Relaxed structures: MnPt3

The outermost plane of Mn on both faces of a (111) film of MnPt3 was replaced by Nb, Mo or Ta. The film has 16 atoms in its cell. They relaxed, at the in-plane lattice that an earlier step gave it.

A (111) film of MnPt3, about 9 Å thick, spin-polarized, relaxed in PBEsol:
16
Lattice="5.4775 0 0 -2.7387 4.7436 0 0 0 19.7087" pbc="T T F"
Pt 1.384 0.799 6.525
Pt 4.093 0.799 6.525
Pt 2.739 3.145 6.525
Mn 0 3.162 6.475
Mn 2.739 1.581 8.694
Pt 0 1.582 8.751
Pt -1.369 3.953 8.751
Pt 1.369 3.953 8.751
Mn 0 0 11.015
Pt 2.739 0 10.958
Pt -1.369 2.372 10.958
Pt 1.369 2.372 10.958
Pt 1.354 0.782 13.183
Pt 4.123 0.782 13.183
Mn 0 3.162 13.234
Pt 2.739 3.18 13.183

A (111) film of MnPt3, about 9 Å thick, with Nb for the outermost Mn, spin-polarized, relaxed in PBEsol:
16
Lattice="5.4775 0 0 -2.7387 4.7436 0 0 0 19.7589" pbc="T T F"
Pt 1.39 0.803 6.469
Pt 4.087 0.803 6.469
Pt 2.739 3.138 6.469
Nb 0 3.162 6.592
Pt 0 1.577 8.75
Mn 2.739 1.581 8.651
Pt -1.373 3.955 8.75
Pt 1.373 3.955 8.75
Pt 2.739 0.004 11.009
Pt 1.373 2.37 11.009
Pt 4.104 2.37 11.009
Mn 0 0 11.108
Nb 0 3.162 13.167
Pt 1.348 0.778 13.29
Pt 4.129 0.778 13.29
Pt 2.739 3.187 13.29

A (111) film of MnPt3, about 9 Å thick, with Mo for the outermost Mn, spin-polarized, relaxed in PBEsol:
16
Lattice="5.4775 0 0 -2.7387 4.7436 0 0 0 19.7589" pbc="T T F"
Pt 1.388 0.801 6.467
Pt 4.09 0.801 6.467
Pt 2.739 3.141 6.467
Mo 0 3.162 6.653
Pt 0 1.578 8.745
Mn 2.739 1.581 8.662
Pt -1.372 3.955 8.745
Pt 1.372 3.955 8.745
Pt 2.739 0.003 11.014
Pt 1.372 2.37 11.014
Pt 4.105 2.37 11.014
Mn 0 0 11.097
Mo 0 3.162 13.106
Pt 1.351 0.78 13.292
Pt 4.127 0.78 13.292
Pt 2.739 3.184 13.292

A (111) film of MnPt3, about 9 Å thick, with Ta for the outermost Mn, spin-polarized, relaxed in PBEsol:
16
Lattice="5.4775 0 0 -2.7387 4.7436 0 0 0 19.7589" pbc="T T F"
Pt 1.39 0.802 6.453
Pt 4.088 0.802 6.453
Pt 2.739 3.139 6.453
Ta 0 3.162 6.618
Mn 2.739 1.581 8.641
Pt 0 1.576 8.748
Pt -1.374 3.956 8.748
Pt 1.374 3.956 8.748
Pt 2.739 0.006 11.011
Pt 1.374 2.369 11.011
Pt 4.103 2.369 11.011
Mn 0 0 11.118
Ta 0 3.162 13.14
Pt 1.349 0.779 13.306
Pt 4.128 0.779 13.306
Pt 2.739 3.186 13.306
